Relaxed structures from a DFT study of La on Y's site in Y2O3 (Ia-3)

They can include metastable forms and reference structures, such as a clean host or a free molecule. Learned potentials proposed many of the starting structures, and made any amorphous part.

A periodic cell (LaO48Y31), relaxed in r2SCAN:
80
Lattice="0 0 -10.6087 0 10.6087 0 10.6087 0 0" pbc="T T T"
Y 7.944 7.602 -10.594
Y 2.684 8.263 -10.598
O 3.79 1.371 -9.568
O 6.779 3.933 -9.565
O 1.495 6.656 -9.561
O 9.047 9.192 -9.473
O 9.47 1.558 -9.194
O 1.039 3.789 -9.24
O 6.339 6.786 -9.226
O 4.283 9.108 -9.229
O 6.655 1.05 -9.114
O 3.923 4.26 -9.125
O 9.224 6.323 -9.115
O 1.417 9.469 -9.049
Y 5.289 2.651 -8.302
Y 10.592 7.923 -8.267
Y 2.307 5.29 -7.961
Y 7.603 5.298 -7.954
Y 8.262 0.012 -7.926
Y 3.007 10.591 -7.948
Y 10.592 2.663 -7.603
Y 5.312 7.951 -7.608
O 1.372 1.041 -6.821
O 9.222 4.267 -6.791
O 3.927 6.341 -6.805
O 6.674 9.563 -6.783
O 4.26 1.487 -6.686
O 6.341 3.807 -6.682
O 1.045 6.781 -6.679
O 9.559 9.113 -6.658
O 1.485 3.923 -6.351
O 9.109 1.382 -6.327
O 6.8 6.679 -6.343
O 3.821 9.223 -6.344
Y -0.001 0.001 -5.308
Y 5.304 -0.001 -5.305
Y 2.649 2.309 -5.321
Y 7.951 3.002 -5.299
Y 5.302 5.303 -5.308
Y 10.607 5.305 -5.307
Y 2.656 7.606 -5.315
Y 7.958 8.299 -5.295
O 6.786 1.385 -4.27
O 3.805 3.929 -4.27
O 9.119 6.684 -4.263
O 1.496 9.227 -4.289
O 1.049 1.496 -3.954
O 9.561 3.827 -3.936
O 4.266 6.801 -3.932
O 6.349 9.12 -3.926
O 3.932 1.047 -3.829
O 6.68 4.268 -3.81
O 1.384 6.341 -3.825
O 9.236 9.567 -3.792
Y 5.297 2.658 -3.006
Y 0.015 7.945 -3.01
Y 7.601 0.017 -2.666
Y 3.002 5.311 -2.659
Y 8.3 5.317 -2.652
Y 2.343 10.593 -2.689
Y 0.012 2.686 -2.349
Y 5.316 7.958 -2.312
O 9.191 1.138 -1.561
O 1.381 4.283 -1.5
O 6.684 6.349 -1.491
O 3.951 9.558 -1.498
O 6.321 1.498 -1.383
O 4.265 3.82 -1.388
O 9.565 6.82 -1.374
O 1.137 9.048 -1.42
O 1.558 1.416 -1.139
O 9.112 3.952 -1.051
O 3.826 6.676 -1.049
O 6.817 9.238 -1.047
La -0.001 -0.001 -0.002
Y 7.921 2.346 -0.016
Y 2.663 3.006 -0.016
Y -0.001 5.305 -0.003
Y 5.304 5.304 -0.004
Y 5.303 10.607 -0.001

A periodic cell (LaO48Y31, charge +2), relaxed in r2SCAN:
80
Lattice="0 0 -10.6087 0 10.6087 0 10.6087 0 0" pbc="T T T"
Y 2.725 3.061 -10.601
Y 0.008 5.261 -10.591
Y 5.363 5.297 -10.604
Y 7.976 7.656 -10.59
Y 7.856 2.377 -10.533
Y 2.893 8.134 -10.39
La 0.243 0.244 -10.245
O 1.505 6.603 -9.565
O 3.771 1.364 -9.549
O 6.802 3.923 -9.532
O 9.154 9.275 -9.514
O 9.407 1.644 -9.155
O 1.046 3.75 -9.221
O 6.365 6.803 -9.221
O 4.387 9.109 -9.189
O 6.614 1.036 -9.117
O 3.962 4.283 -9.09
O 9.227 6.326 -9.128
O 1.536 9.369 -9.067
Y 5.281 2.655 -8.258
Y 10.601 7.894 -8.277
Y 8.242 0.003 -7.92
Y 2.319 5.274 -7.922
Y 7.616 5.305 -7.929
Y 3.065 10.586 -7.891
Y 5.33 7.914 -7.557
Y 10.585 2.708 -7.541
O 1.36 1.014 -6.894
O 9.224 4.294 -6.754
O 3.918 6.331 -6.77
O 6.671 9.553 -6.779
O 4.271 1.475 -6.663
O 6.349 3.792 -6.663
O 1.048 6.783 -6.662
O 9.565 9.104 -6.713
O 9.113 1.372 -6.327
O 1.492 3.923 -6.32
O 6.792 6.647 -6.338
O 3.821 9.211 -6.304
Y 2.674 2.321 -5.33
Y 7.959 2.992 -5.287
Y 0.014 5.313 -5.277
Y 5.309 5.287 -5.285
Y 2.645 7.602 -5.267
Y 7.938 8.281 -5.348
Y 5.309 10.594 -5.289
Y 10.596 10.594 -5.335
O 6.803 1.353 -4.256
O 3.821 3.903 -4.251
O 9.108 6.687 -4.239
O 1.468 9.209 -4.18
O 1.073 1.521 -4.004
O 9.133 9.537 -3.969
O 9.587 3.817 -3.921
O 4.262 6.78 -3.905
O 6.315 9.09 -3.914
O 3.941 1.034 -3.792
O 6.705 4.255 -3.788
O 1.361 6.363 -3.771
Y 10.476 7.972 -3.068
Y 5.337 2.651 -2.997
Y 2.312 0.081 -2.721
Y 3.016 5.3 -2.658
Y 7.58 10.518 -2.721
Y 8.317 5.279 -2.637
Y 0.124 2.716 -2.382
Y 5.29 7.926 -2.292
O 9.635 0.609 -1.787
O 10.572 10.039 -1.832
O 1.405 4.293 -1.492
O 6.728 6.358 -1.483
O 6.469 1.467 -1.399
O 4.332 3.806 -1.373
O 9.624 6.82 -1.358
O 3.69 9.473 -1.403
O 1.648 1.492 -1.13
O 9.155 3.78 -1.079
O 3.87 6.626 -1.018
O 6.734 9.229 -1.05
Y 5.282 0.03 -0.012

A periodic cell (LaO48Y31, charge -2), relaxed in r2SCAN:
80
Lattice="0 0 -10.6087 0 10.6087 0 10.6087 0 0" pbc="T T T"
Y 5.266 0.009 -10.605
Y 0.005 5.267 -10.602
Y 2.683 8.257 -10.587
O 6.783 3.938 -9.562
O 1.508 6.633 -9.557
O 3.769 1.383 -9.54
O 9.019 9.181 -9.379
O 9.431 1.567 -9.2
O 1.068 3.771 -9.229
O 6.318 6.798 -9.221
O 4.26 9.123 -9.207
O 6.631 1.054 -9.102
O 3.931 4.268 -9.122
O 9.242 6.322 -9.137
O 1.409 9.432 -9.044
Y 5.289 2.657 -8.294
Y 10.585 7.919 -8.264
Y 2.315 5.291 -7.954
Y 7.609 5.336 -7.986
Y 8.255 0.024 -7.926
Y 2.982 10.587 -7.947
Y 10.586 2.663 -7.627
Y 5.306 7.956 -7.612
O 1.381 1.069 -6.84
O 9.226 4.29 -6.803
O 3.923 6.341 -6.788
O 6.665 9.57 -6.778
O 4.266 1.489 -6.679
O 6.34 3.822 -6.687
O 1.049 6.784 -6.673
O 9.573 9.11 -6.676
O 9.123 1.404 -6.347
O 1.488 3.932 -6.344
O 6.796 6.687 -6.348
O 3.807 9.227 -6.321
Y 0.008 0.006 -5.343
Y 5.328 0.003 -5.274
Y 2.656 2.317 -5.32
Y 7.955 2.999 -5.303
Y 0.003 5.336 -5.282
Y 5.313 5.314 -5.297
Y 2.624 7.61 -5.275
Y 7.958 8.323 -5.304
O 6.797 1.389 -4.293
O 3.822 3.924 -4.27
O 9.103 6.709 -4.268
O 1.472 9.242 -4.289
O 1.054 1.51 -3.978
O 9.203 9.66 -3.969
O 9.569 3.832 -3.945
O 4.262 6.798 -3.924
O 6.343 9.103 -3.902
O 3.937 1.051 -3.826
O 6.687 4.263 -3.814
O 1.389 6.318 -3.813
Y 5.335 2.626 -3.001
Y 10.472 8.07 -2.918
Y 2.998 5.308 -2.655
Y 8.323 5.307 -2.652
Y 2.346 10.587 -2.692
Y 7.691 10.472 -2.541
Y 0.024 2.684 -2.355
Y 5.306 7.959 -2.287
O 9.18 1.232 -1.591
O 1.403 4.262 -1.488
O 6.709 6.343 -1.509
O 3.934 9.575 -1.501
O 6.323 1.473 -1.369
O 4.289 3.808 -1.384
O 9.661 6.642 -1.407
O 1.231 9.022 -1.432
O 1.566 1.41 -1.178
O 9.111 3.935 -1.036
O 3.832 6.667 -1.04
O 6.64 9.204 -0.949
Y 8.069 7.692 -0.139
La 10.517 10.518 -0.093
Y 7.918 2.346 -0.024
Y 2.663 2.983 -0.024
Y 5.336 5.329 0.001

A periodic cell (LaO48Y31, charge -1, atomic moments summing to 0.5 μB), relaxed in r2SCAN:
80
Lattice="0 0 -10.6087 0 10.6087 0 10.6087 0 0" pbc="T T T"
Y 5.277 0.01 -10.604
Y 0.005 5.284 -10.605
Y 2.686 8.261 -10.587
O 3.769 1.381 -9.552
O 6.78 3.94 -9.567
O 1.501 6.646 -9.557
O 9.011 9.181 -9.392
O 9.451 1.553 -9.207
O 1.054 3.776 -9.233
O 6.346 6.81 -9.243
O 4.27 9.12 -9.215
O 6.638 1.057 -9.106
O 3.924 4.272 -9.127
O 9.231 6.325 -9.13
O 1.401 9.459 -9.061
Y 5.284 2.659 -8.302
Y 10.587 7.926 -8.267
Y 2.306 5.291 -7.958
Y 7.603 5.32 -7.974
Y 8.253 0.029 -7.92
Y 2.988 10.588 -7.949
Y 10.582 2.664 -7.619
Y 5.309 7.954 -7.615
O 1.374 1.061 -6.838
O 9.217 4.283 -6.796
O 3.922 6.343 -6.801
O 6.663 9.569 -6.78
O 4.264 1.487 -6.685
O 6.337 3.813 -6.685
O 1.042 6.786 -6.675
O 9.567 9.116 -6.668
O 6.794 6.683 -6.351
O 9.114 1.4 -6.336
O 1.479 3.931 -6.344
O 3.813 9.225 -6.331
Y 0.003 0.011 -5.33
Y 5.313 0.001 -5.288
Y 2.651 2.313 -5.325
Y 7.948 3.001 -5.297
Y 5.302 5.31 -5.305
Y 10.602 5.327 -5.294
Y 2.634 7.61 -5.294
Y 7.956 8.314 -5.308
O 6.802 1.372 -4.263
O 3.805 3.93 -4.271
O 9.1 6.702 -4.259
O 1.477 9.237 -4.29
O 1.053 1.51 -3.969
O 9.564 3.834 -3.943
O 4.257 6.803 -3.931
O 6.348 9.106 -3.913
O 9.218 9.617 -3.91
O 3.933 1.05 -3.828
O 6.677 4.265 -3.814
O 1.366 6.351 -3.805
Y 5.315 2.643 -3.005
Y 10.535 8.023 -2.952
Y 2.995 5.318 -2.658
Y 8.308 5.306 -2.651
Y 2.34 10.593 -2.69
Y 7.655 10.541 -2.593
Y 0.019 2.691 -2.354
Y 5.3 7.963 -2.3
O 9.173 1.221 -1.596
O 1.393 4.277 -1.496
O 6.696 6.355 -1.509
O 3.94 9.575 -1.499
O 6.318 1.483 -1.379
O 4.276 3.818 -1.39
O 9.613 6.704 -1.39
O 1.216 9.019 -1.435
O 1.548 1.409 -1.157
O 9.111 3.946 -1.039
O 3.829 6.672 -1.044
O 6.699 9.225 -0.996
Y 8.017 7.662 -0.075
La 10.507 10.513 -0.104
Y 7.918 2.347 -0.023
Y 2.658 2.996 -0.025
Y 5.319 5.32 -0.006

A periodic cell (LaO48Y31), relaxed in r2SCAN:
80
Lattice="0 0 -10.6087 0 10.6087 0 10.6087 0 0" pbc="T T T"
O 3.879 1.418 -9.633
O 6.803 3.925 -9.569
O 1.488 6.661 -9.574
O 9.084 9.22 -9.567
O 4.282 9.045 -9.284
O 9.57 1.486 -9.238
O 1.046 3.802 -9.23
O 6.358 6.784 -9.234
O 1.306 9.493 -9.192
O 6.687 1.039 -9.119
O 3.93 4.269 -9.122
O 9.228 6.332 -9.128
Y 5.321 2.667 -8.308
Y 10.581 7.932 -8.309
La 2.946 0.001 -7.959
Y 8.3 -0.001 -7.958
Y 2.311 5.304 -7.958
Y 7.609 5.306 -7.959
Y 10.581 2.677 -7.608
Y 5.322 7.944 -7.61
O 9.226 4.278 -6.791
O 3.93 6.341 -6.797
O 6.686 9.57 -6.799
O 1.306 1.116 -6.725
O 6.36 3.825 -6.686
O 1.046 6.807 -6.688
O 9.572 9.123 -6.68
O 4.281 1.563 -6.633
O 9.084 1.389 -6.349
O 1.487 3.949 -6.343
O 6.803 6.684 -6.347
O 3.879 9.191 -6.284
Y 5.323 0.014 -5.287
Y 10.574 0.025 -5.278
Y 2.64 2.342 -5.272
Y 7.952 3.009 -5.299
Y 0 5.314 -5.304
Y 5.306 5.303 -5.306
Y 2.658 7.604 -5.296
Y 7.957 8.305 -5.309
O 6.807 1.388 -4.251
O 3.815 3.937 -4.25
O 9.109 6.685 -4.265
O 1.485 9.241 -4.283
O 1.04 1.498 -3.897
O 9.57 3.816 -3.926
O 4.264 6.79 -3.926
O 6.354 9.118 -3.929
O 3.926 1.053 -3.799
O 6.683 4.266 -3.81
O 1.378 6.35 -3.81
O 9.222 9.563 -3.806
Y 5.31 2.655 -2.992
Y 10.606 7.956 -3.01
Y 2.305 0 -2.654
Y 7.61 0.001 -2.656
Y 2.999 5.305 -2.654
Y 8.305 5.303 -2.653
Y 10.604 2.654 -2.3
Y 5.308 7.952 -2.318
O 9.221 1.046 -1.504
O 1.379 4.257 -1.499
O 6.683 6.344 -1.5
O 3.926 9.553 -1.51
O 6.353 1.488 -1.381
O 4.265 3.817 -1.385
O 9.57 6.795 -1.384
O 1.04 9.11 -1.411
O 3.815 6.672 -1.056
O 6.807 9.222 -1.061
O 1.484 1.369 -1.026
O 9.111 3.925 -1.043
Y 7.955 2.305 -0.002
Y 2.659 3.005 -0.013
Y 0 5.295 -0.005
Y 5.307 5.304 -0.005
Y 7.952 7.601 -0.01
Y 2.64 8.268 -0.037
Y 5.321 10.595 -0.018
Y 10.576 10.585 -0.032

A periodic cell (LaO48Y31, charge +2), relaxed in r2SCAN:
80
Lattice="0 0 -10.6087 0 10.6087 0 10.6087 0 0" pbc="T T T"
O 3.903 1.421 -9.653
O 6.803 3.931 -9.566
O 9.139 9.215 -9.573
O 1.482 6.83 -9.508
O 9.502 1.543 -9.278
O 4.232 9.026 -9.297
O 1.046 3.855 -9.25
O 6.363 6.794 -9.229
O 6.674 1.03 -9.11
O 3.932 4.282 -9.128
O 9.236 6.324 -9.106
O 0.907 10.115 -8.513
Y 5.339 2.695 -8.314
Y 10.504 7.887 -8.212
La 3.173 0 -7.957
Y 8.311 -0.001 -7.956
Y 2.319 5.305 -7.956
Y 7.607 5.305 -7.956
Y 10.505 2.721 -7.7
Y 5.338 7.913 -7.599
O 0.907 0.491 -7.397
O 9.235 4.284 -6.806
O 3.931 6.326 -6.782
O 6.673 9.578 -6.802
O 6.364 3.814 -6.683
O 1.047 6.756 -6.661
O 4.233 1.582 -6.615
O 9.503 9.066 -6.632
O 1.482 3.78 -6.404
O 9.139 1.395 -6.34
O 6.802 6.677 -6.347
O 3.903 9.187 -6.26
Y 5.36 0.006 -5.251
Y 7.968 3.001 -5.298
Y 0.014 5.28 -5.282
Y 5.338 5.308 -5.298
Y 2.673 7.59 -5.277
Y 7.94 8.265 -5.282
Y 2.748 2.415 -5.181
Y 10.516 10.546 -5.246
O 9.154 6.674 -4.257
O 1.487 9.23 -4.25
O 6.834 1.383 -4.249
O 3.842 3.95 -4.232
O 1.065 1.485 -4.03
O 9.584 3.803 -3.93
O 4.287 6.79 -3.925
O 6.369 9.127 -3.919
O 3.956 1.075 -3.762
O 6.708 4.27 -3.807
O 1.401 6.334 -3.798
O 9.242 9.542 -3.781
Y 5.364 2.668 -2.966
Y 0.022 7.931 -2.972
Y 2.328 -0.001 -2.652
Y 7.625 0.001 -2.653
Y 8.326 5.303 -2.651
Y 3.026 5.306 -2.65
Y 0.018 2.676 -2.33
Y 5.36 7.941 -2.337
O 9.242 1.064 -1.521
O 1.401 4.272 -1.507
O 6.708 6.34 -1.497
O 3.956 9.537 -1.54
O 6.367 1.479 -1.384
O 4.286 3.817 -1.379
O 9.582 6.807 -1.372
O 1.065 9.125 -1.272
O 1.488 1.38 -1.054
O 3.844 6.658 -1.067
O 6.835 9.225 -1.058
O 9.154 3.934 -1.043
Y 10.517 0.064 -0.056
Y 2.748 8.194 -0.124
Y 5.362 10.6 -0.051
Y 7.939 2.342 -0.023
Y 2.672 3.02 -0.024
Y 0.016 5.331 -0.023
Y 5.339 5.299 -0.006
Y 7.966 7.608 -0.004

A periodic cell (LaO48Y31, charge +4), relaxed in r2SCAN:
80
Lattice="0 0 -10.6087 0 10.6087 0 10.6087 0 0" pbc="T T T"
O 3.949 1.499 -9.755
O 6.826 3.948 -9.605
O 1.494 6.677 -9.554
O 9.073 9.226 -9.549
O 9.57 1.482 -9.255
O 1.058 3.825 -9.271
O 6.35 6.817 -9.268
O 4.236 9.145 -9.226
O 1.277 9.546 -9.18
O 6.718 1.053 -9.119
O 3.94 4.313 -9.138
O 9.228 6.335 -9.141
Y 5.348 2.718 -8.355
Y 10.569 7.914 -8.285
La 2.942 0.152 -8.216
Y 2.321 5.298 -7.973
Y 7.602 5.331 -7.994
Y 8.316 0.003 -7.948
Y 10.452 2.833 -7.719
Y 5.363 7.915 -7.722
O 9.194 4.31 -6.826
O 3.895 6.511 -6.811
O 6.571 9.59 -6.827
O 4.263 1.626 -6.705
O 6.361 3.837 -6.709
O 1.014 6.728 -6.676
O 9.54 9.11 -6.655
O 9.319 1.392 -6.376
O 1.451 3.731 -6.431
O 6.78 6.702 -6.404
O 3.312 9.625 -6.038
O 2.184 10.589 -5.96
Y 5.346 0.113 -5.286
Y 7.966 3.004 -5.315
Y 5.306 5.34 -5.334
Y 10.59 5.27 -5.29
Y 2.554 7.554 -5.254
Y 7.914 8.273 -5.313
Y 2.715 2.347 -5.203
Y 10.553 10.518 -5.166
O 6.827 1.397 -4.306
O 3.822 3.96 -4.281
O 9.09 6.654 -4.282
O 1.428 9.137 -4.078
O 4.231 6.817 -3.959
O 6.304 9.155 -3.979
O 1.038 1.494 -3.944
O 9.548 3.793 -3.941
O 6.687 4.283 -3.876
O 3.975 1.096 -3.754
O 1.348 6.312 -3.819
O 9.201 9.519 -3.796
Y 5.344 2.706 -2.98
Y 10.548 7.886 -2.959
Y 7.605 0.011 -2.678
Y 3.007 5.323 -2.665
Y 8.273 5.287 -2.668
Y 2.341 0.02 -2.622
Y 0 2.657 -2.326
Y 5.3 7.968 -2.348
O 9.223 1.05 -1.544
O 1.381 4.274 -1.536
O 6.673 6.365 -1.534
O 3.927 9.557 -1.483
O 6.378 1.503 -1.408
O 4.277 3.861 -1.418
O 9.544 6.771 -1.371
O 1.032 9.082 -1.377
O 9.125 3.928 -1.06
O 3.815 6.698 -1.068
O 6.818 9.23 -1.097
O 1.486 1.368 -1.021
Y 5.382 0.009 -0.062
Y 2.669 3.058 -0.078
Y 5.313 5.321 -0.051
Y 10.532 10.593 -0.068
Y 7.964 2.317 -0.036
Y 0.016 5.311 -0.028
Y 7.954 7.617 -0.034
Y 2.64 8.255 -0.029

A periodic cell (LaO48Y31, charge -2), relaxed in r2SCAN:
80
Lattice="0 0 -10.6087 0 10.6087 0 10.6087 0 0" pbc="T T T"
Y 0.077 0.101 -10.534
Y 2.525 2.922 -10.481
O 4.016 1.444 -9.746
O 6.788 3.93 -9.584
O 1.49 6.677 -9.599
O 9.096 9.24 -9.551
O 4.307 9.038 -9.317
O 9.45 1.521 -9.228
O 0.92 3.983 -9.212
O 6.345 6.788 -9.238
O 1.333 9.409 -9.176
O 6.684 1.019 -9.121
O 3.9 4.284 -9.119
O 9.204 6.361 -9.145
Y 5.311 2.665 -8.339
Y 10.578 7.932 -8.312
La 2.909 0.095 -8.061
Y 8.292 0.004 -7.962
Y 2.281 5.304 -7.967
Y 7.617 5.3 -7.973
Y 0.119 2.555 -7.707
Y 5.287 7.958 -7.618
O 9.228 4.29 -6.811
O 3.92 6.335 -6.799
O 6.684 9.556 -6.808
O 6.36 3.824 -6.705
O 1.037 6.799 -6.686
O 9.564 9.105 -6.671
O 1.354 1.005 -6.597
O 4.32 1.564 -6.647
O 9.109 1.363 -6.35
O 6.791 6.68 -6.354
O 1.501 3.921 -6.332
O 3.88 9.173 -6.252
Y 5.308 0.002 -5.315
Y 10.571 0.01 -5.259
Y 2.648 2.311 -5.283
Y 7.981 2.997 -5.349
Y 5.297 5.287 -5.323
Y 10.602 5.28 -5.335
Y 2.654 7.596 -5.294
Y 7.953 8.29 -5.314
O 6.825 1.379 -4.272
O 3.821 3.923 -4.258
O 9.112 6.675 -4.277
O 1.477 9.212 -4.268
O 1.026 1.498 -3.903
O 9.559 3.811 -3.94
O 4.267 6.766 -3.927
O 6.357 9.11 -3.936
O 3.939 1.041 -3.808
O 6.687 4.261 -3.836
O 1.375 6.326 -3.802
O 9.217 9.534 -3.793
Y 5.311 2.648 -2.992
Y 0.005 7.955 -2.992
Y 7.638 0.003 -2.657
Y 8.29 5.306 -2.671
Y 2.31 10.604 -2.667
Y 2.994 5.258 -2.632
Y 10.608 2.659 -2.316
Y 5.308 7.942 -2.334
O 9.238 1.072 -1.499
O 1.354 4.266 -1.49
O 6.673 6.338 -1.506
O 3.943 9.545 -1.535
O 6.375 1.472 -1.411
O 4.287 3.807 -1.395
O 9.533 6.823 -1.403
O 1.061 9.121 -1.401
O 1.509 1.389 -1.15
O 9.091 3.946 -1.062
O 3.809 6.664 -1.072
O 6.824 9.212 -1.094
Y 7.944 2.313 -0.015
Y 5.274 5.28 -0.015
Y 10.597 5.337 -0.029
Y 7.948 7.627 -0.007
Y 2.646 8.265 -0.042
Y 5.348 10.582 -0.034

A periodic cell (LaO48Y31, charge -1, atomic moments summing to 0.5 μB), relaxed in r2SCAN:
80
Lattice="0 0 -10.6087 0 10.6087 0 10.6087 0 0" pbc="T T T"
Y 0.056 0.072 -10.549
Y 2.578 2.947 -10.528
O 3.987 1.435 -9.699
O 6.794 3.929 -9.574
O 1.486 6.673 -9.588
O 9.099 9.237 -9.56
O 4.288 9.05 -9.298
O 9.489 1.516 -9.225
O 0.979 3.926 -9.222
O 6.347 6.785 -9.229
O 1.322 9.425 -9.174
O 6.692 1.025 -9.12
O 3.913 4.266 -9.099
O 9.212 6.348 -9.133
Y 5.329 2.661 -8.32
Y 10.575 7.93 -8.303
Y 8.298 0.003 -7.957
La 2.9 0.092 -8.037
Y 2.294 5.317 -7.963
Y 7.618 5.299 -7.962
Y 0.067 2.602 -7.667
Y 5.3 7.959 -7.612
O 9.246 4.266 -6.813
O 3.927 6.345 -6.794
O 6.683 9.568 -6.801
O 6.365 3.828 -6.69
O 1.041 6.804 -6.682
O 9.564 9.111 -6.668
O 1.324 1.059 -6.621
O 4.288 1.582 -6.639
O 6.798 6.683 -6.35
O 9.103 1.378 -6.348
O 1.51 3.934 -6.343
O 3.862 9.201 -6.286
Y 5.308 0.015 -5.308
Y 10.567 0.013 -5.256
Y 2.64 2.326 -5.261
Y 7.97 3.003 -5.324
Y 0.003 5.292 -5.32
Y 5.302 5.299 -5.309
Y 2.656 7.608 -5.296
Y 7.949 8.299 -5.306
O 6.813 1.387 -4.262
O 9.116 6.679 -4.276
O 1.48 9.226 -4.27
O 3.819 3.934 -4.245
O 1.028 1.495 -3.891
O 9.567 3.813 -3.932
O 4.263 6.783 -3.924
O 6.346 9.121 -3.932
O 3.934 1.048 -3.8
O 6.683 4.263 -3.817
O 1.38 6.336 -3.805
O 9.215 9.543 -3.789
Y 5.305 2.653 -2.982
Y 0.005 7.954 -2.996
Y 7.623 0.006 -2.654
Y 8.297 5.308 -2.663
Y 2.31 10.604 -2.658
Y 2.994 5.28 -2.635
Y 10.605 2.656 -2.301
Y 5.309 7.944 -2.322
O 9.236 1.053 -1.488
O 1.367 4.26 -1.484
O 6.675 6.334 -1.495
O 3.938 9.547 -1.523
O 6.366 1.482 -1.395
O 4.255 3.798 -1.367
O 9.545 6.816 -1.393
O 1.045 9.127 -1.396
O 1.506 1.384 -1.109
O 9.096 3.939 -1.054
O 3.812 6.665 -1.058
O 6.822 9.212 -1.079
Y 7.95 2.311 -0.007
Y 5.283 5.289 0
Y 10.598 5.322 -0.016
Y 7.948 7.615 0
Y 2.642 8.268 -0.039
Y 5.342 10.584 -0.028

A periodic cell (LaO48Y31, charge +1, atomic moments summing to 0.9 μB), relaxed in r2SCAN:
80
Lattice="0 0 -10.6087 0 10.6087 0 10.6087 0 0" pbc="T T T"
O 3.874 1.416 -9.627
O 6.802 3.926 -9.569
O 1.488 6.663 -9.572
O 9.09 9.224 -9.57
O 4.269 9.053 -9.277
O 9.57 1.489 -9.238
O 1.048 3.802 -9.23
O 6.358 6.788 -9.233
O 1.31 9.501 -9.189
O 6.688 1.042 -9.119
O 3.93 4.268 -9.122
O 9.225 6.333 -9.125
Y 5.322 2.671 -8.317
Y 10.579 7.929 -8.302
La 2.945 0.004 -7.96
Y 8.298 0.001 -7.959
Y 2.314 5.302 -7.958
Y 7.611 5.302 -7.96
Y 10.581 2.68 -7.611
Y 5.323 7.937 -7.608
O 9.223 4.275 -6.792
O 3.931 6.34 -6.798
O 6.687 9.567 -6.8
O 1.313 1.112 -6.727
O 6.353 3.818 -6.685
O 1.049 6.806 -6.688
O 9.57 9.124 -6.681
O 4.273 1.559 -6.641
O 9.089 1.387 -6.353
O 1.487 3.947 -6.345
O 6.804 6.679 -6.348
O 3.874 9.194 -6.292
Y 5.325 0.006 -5.286
Y 10.572 0.02 -5.276
Y 2.636 2.349 -5.268
Y 7.952 3.003 -5.297
Y 5.305 5.302 -5.302
Y 10.607 5.312 -5.306
Y 2.658 7.603 -5.296
Y 7.958 8.299 -5.309
O 6.805 1.383 -4.25
O 3.814 3.937 -4.25
O 9.11 6.683 -4.262
O 1.486 9.238 -4.275
O 1.042 1.498 -3.901
O 9.569 3.814 -3.928
O 4.265 6.793 -3.925
O 6.357 9.115 -3.928
O 3.927 1.054 -3.802
O 6.683 4.263 -3.81
O 1.378 6.351 -3.812
O 9.223 9.558 -3.804
Y 5.311 2.658 -2.988
Y 10.603 7.949 -3.008
Y 2.31 0.002 -2.655
Y 7.612 0.001 -2.655
Y 2.995 5.304 -2.653
Y 8.301 5.303 -2.655
Y 10.605 2.659 -2.302
Y 5.312 7.95 -2.318
O 9.225 1.048 -1.506
O 1.379 4.258 -1.498
O 6.685 6.348 -1.498
O 3.927 9.555 -1.508
O 6.355 1.489 -1.38
O 4.263 3.819 -1.383
O 9.571 6.795 -1.381
O 1.04 9.111 -1.406
O 3.815 6.675 -1.06
O 6.807 9.223 -1.058
O 1.489 1.369 -1.03
O 9.111 3.926 -1.046
Y 7.956 2.311 -0.004
Y 2.659 3.007 -0.013
Y 0 5.294 -0.004
Y 5.306 5.306 -0.006
Y 7.952 7.603 -0.01
Y 2.64 8.261 -0.04
Y 5.325 10.601 -0.019
Y 10.572 10.597 -0.034

A periodic cell (LaO48Y31, charge +3, atomic moments summing to 0.9 μB), relaxed in r2SCAN:
80
Lattice="0 0 -10.6087 0 10.6087 0 10.6087 0 0" pbc="T T T"
O 3.903 1.422 -9.649
O 6.804 3.935 -9.563
O 9.151 9.219 -9.57
O 1.482 6.828 -9.508
O 9.497 1.544 -9.279
O 1.047 3.858 -9.254
O 4.221 9.034 -9.29
O 6.362 6.8 -9.232
O 6.675 1.035 -9.111
O 3.932 4.283 -9.132
O 9.229 6.326 -9.107
O 0.898 10.113 -8.515
Y 5.34 2.703 -8.322
Y 10.501 7.868 -8.199
La 3.177 0.001 -7.953
Y 8.308 0.001 -7.955
Y 2.322 5.303 -7.954
Y 7.607 5.305 -7.956
Y 10.5 2.739 -7.71
Y 5.342 7.908 -7.591
O 0.899 0.487 -7.402
O 9.229 4.284 -6.807
O 3.932 6.327 -6.78
O 6.675 9.575 -6.8
O 6.36 3.808 -6.679
O 1.048 6.751 -6.658
O 4.225 1.577 -6.621
O 9.498 9.065 -6.633
O 1.482 3.781 -6.404
O 9.153 1.392 -6.346
O 6.805 6.672 -6.347
O 3.903 9.187 -6.263
Y 7.969 2.998 -5.295
Y 0.013 5.278 -5.282
Y 5.337 5.308 -5.297
Y 2.674 7.594 -5.278
Y 7.944 8.256 -5.279
Y 2.746 2.426 -5.172
Y 10.515 10.534 -5.234
Y 5.363 10.604 -5.244
O 9.153 6.668 -4.251
O 6.837 1.379 -4.249
O 3.845 3.95 -4.226
O 1.488 9.227 -4.241
O 1.069 1.487 -4.03
O 9.58 3.805 -3.932
O 4.286 6.788 -3.923
O 6.377 9.125 -3.916
O 3.959 1.073 -3.768
O 6.705 4.263 -3.808
O 1.399 6.332 -3.798
O 9.243 9.534 -3.78
Y 5.36 2.665 -2.961
Y 0.02 7.929 -2.97
Y 2.333 0 -2.653
Y 7.636 0.002 -2.653
Y 3.02 5.305 -2.651
Y 8.318 5.303 -2.652
Y 0.018 2.679 -2.333
Y 5.359 7.945 -2.342
O 9.244 1.073 -1.524
O 1.398 4.274 -1.504
O 6.707 6.351 -1.495
O 3.96 9.536 -1.535
O 6.376 1.482 -1.386
O 4.285 3.822 -1.378
O 9.579 6.802 -1.371
O 1.071 9.123 -1.274
O 1.489 1.383 -1.063
O 3.847 6.66 -1.075
O 6.839 9.23 -1.054
O 9.153 3.939 -1.05
Y 5.362 0.005 -0.057
Y 10.516 0.076 -0.071
Y 2.747 8.183 -0.132
Y 7.942 2.351 -0.023
Y 2.674 3.017 -0.026
Y 0.013 5.331 -0.021
Y 5.337 5.3 -0.006
Y 7.969 7.608 -0.006
